Relaxed structures: NbTaCSi

In NbTaCSi, every Ta atom was replaced by Ti, V, Cr or W. Each began in the structure of NbTaCSi, and the atoms and the lattice relaxed within its symmetry.

NbVCSi (P4/mmm), held on the lattice of NbTaCSi, relaxed in PBE (VASP):
{"group": "P4/mmm", "cell": {"a": 3.435, "c": 4.815}, "sites": [["C", "1b", 0, 0, 0.5], ["Nb", "1d", 0.5, 0.5, 0.5], ["Si", "1c", 0.5, 0.5, 0], ["V", "1a", 0, 0, 0]]}
